Crystal record: Mg2In2I3BrCl2 (Fmmm)

This crystal was modelled from MgInCl3 (Pm-3m) by replacing 66.7% of the Cl by Br in an ordered pattern, then replacing 75% of the Br by I in an ordered pattern.

Method
We optimised the atoms and lattice with plane-wave HSE06 in our DFT code, keeping the symmetry. For comparison we relaxed it with r2SCAN (our DFT code) and the machine-learned potential MACE-MPA-0.

Computing times, on virtual CPUs of a shared AMD EPYC server
Method | k-points | One run
HSE06 (our DFT code) | 5×5×5 | 59 s on 6 CPUs
r2SCAN (our DFT code) | 5×5×5 | 65 s on 1 CPU
MS2 (VASP) | 5×5×5 | not given
TPSSh (VASP) | 2×2×2 | not given
MACE-MPA-0 | n/a | under 1 s on 1 CPU
One run is the wall time to compute the 10-atom cell from scratch, at fixed geometry with those k-points, plus any analysis of its bands, orbitals and charges, which differs between methods. Semilocal runs correct the energies, forces and stresses of TPSSh (VASP) for a coarse k-mesh, and a single run's time leaves them out.

A machine-learned potential finds that this structure, once disturbed, distorts and gains at least 21 meV per atom. Spin-orbit coupling is left out of the properties listed below, though the crystal holds I. The formation energy's elemental references include the Br2 molecule and the I2 molecule.

Properties
Property | HSE06 | r2SCAN | MACE-MPA-0
Band gap (eV) | 2.92 | 2.55 | n/a
Formation energy (eV/atom) | −1.173 | −1.280 | −1.152
Volume per atom (Å³) | 32.05 | 31.85 | 32.25
Bulk modulus (GPa) | n/a | n/a | 26
Harmonic-mean electron mass (m_e) | n/a | 0.293 | n/a
Harmonic-mean hole mass (m_e) | n/a | 0.50 | n/a

In HSE06 the gap is direct in this ordered cell.

Stability
At 0 K, HSE06 finds it unstable, with imaginary vibration at the zone centre (down to 42i cm⁻¹).

Structure
The crystal is orthorhombic (Fmmm). Its primitive cell in POSCAR format:
Mg2In2I3BrCl2
1.0
-4.1825 -4.8187 -4.1825
4.1825 -4.8187 4.1825
-3.9753 4.8187 3.9753
Mg I Br Cl In
2 3 1 2 2
Direct
0.0106 0.0106 0.0213
0.4894 0.4894 0.9787
0.75 0.25 0
0.25 0.75 0
0.75 0.75 0.5
0.25 0.25 0.5
0.75 0.75 0
0.25 0.25 0
0.25 0.75 0.5
0.75 0.25 0.5